Relaxed structures: Ag5CuSn2

A uniaxial stress strained Ag5CuSn2 along [100]. Positive strain is tensile. Indices refer to the conventional cell of the ordered crystal (Pmm2). The atoms and the rest of the lattice relaxed, so that the only stress is the imposed one.

Ag5CuSn2 (Pmm2), -2.4% uniaxial strain along [100], relaxed in PBE (VASP):
{"group": "Pmm2", "cell": {"a": 4.669, "b": 5.952, "c": 5.36}, "sites": [["Ag", "1c", 0.5, 0, 0.683], ["Ag", "2g", 0, 0.257, 0.8441], ["Ag", "2h", 0.5, 0.2558, 0.1632], ["Cu", "1b", 0, 0.5, 0.3222], ["Sn", "1a", 0, 0, 0.3385], ["Sn", "1d", 0.5, 0.5, 0.6418]]}

Ag5CuSn2 (Pmm2), -1.2% uniaxial strain along [100], relaxed in PBE (VASP):
{"group": "Pmm2", "cell": {"a": 4.727, "b": 5.948, "c": 5.305}, "sites": [["Ag", "1c", 0.5, 0, 0.681], ["Ag", "2g", 0, 0.2569, 0.843], ["Ag", "2h", 0.5, 0.2555, 0.1632], ["Cu", "1b", 0, 0.5, 0.3254], ["Sn", "1a", 0, 0, 0.336], ["Sn", "1d", 0.5, 0.5, 0.6451]]}

Ag5CuSn2 (Pmm2), +1.2% uniaxial strain along [100], relaxed in PBE (VASP):
{"group": "Pmm2", "cell": {"a": 4.841, "b": 5.928, "c": 5.221}, "sites": [["Ag", "1c", 0.5, 0, 0.678], ["Ag", "2g", 0, 0.2568, 0.8417], ["Ag", "2h", 0.5, 0.2544, 0.1631], ["Cu", "1b", 0, 0.5, 0.3287], ["Sn", "1a", 0, 0, 0.334], ["Sn", "1d", 0.5, 0.5, 0.6497]]}

Ag5CuSn2 (Pmm2), +2.4% uniaxial strain along [100], relaxed in PBE (VASP):
{"group": "Pmm2", "cell": {"a": 4.899, "b": 5.911, "c": 5.192}, "sites": [["Ag", "1c", 0.5, 0, 0.6767], ["Ag", "2g", 0, 0.2567, 0.8415], ["Ag", "2h", 0.5, 0.2538, 0.1626], ["Cu", "1b", 0, 0.5, 0.33], ["Sn", "1a", 0, 0, 0.3341], ["Sn", "1d", 0.5, 0.5, 0.6509]]}

Ag5CuSn2 (Pmm2), +2.4% uniaxial strain along [100], other dimensions held, relaxed in PBE (VASP):
{"group": "Pmm2", "cell": {"a": 4.899, "b": 5.94, "c": 5.258}, "sites": [["Ag", "1c", 0.5, 0, 0.6786], ["Ag", "2g", 0, 0.2567, 0.8425], ["Ag", "2h", 0.5, 0.254, 0.1625], ["Cu", "1b", 0, 0.5, 0.3273], ["Sn", "1a", 0, 0, 0.3351], ["Sn", "1d", 0.5, 0.5, 0.6491]]}
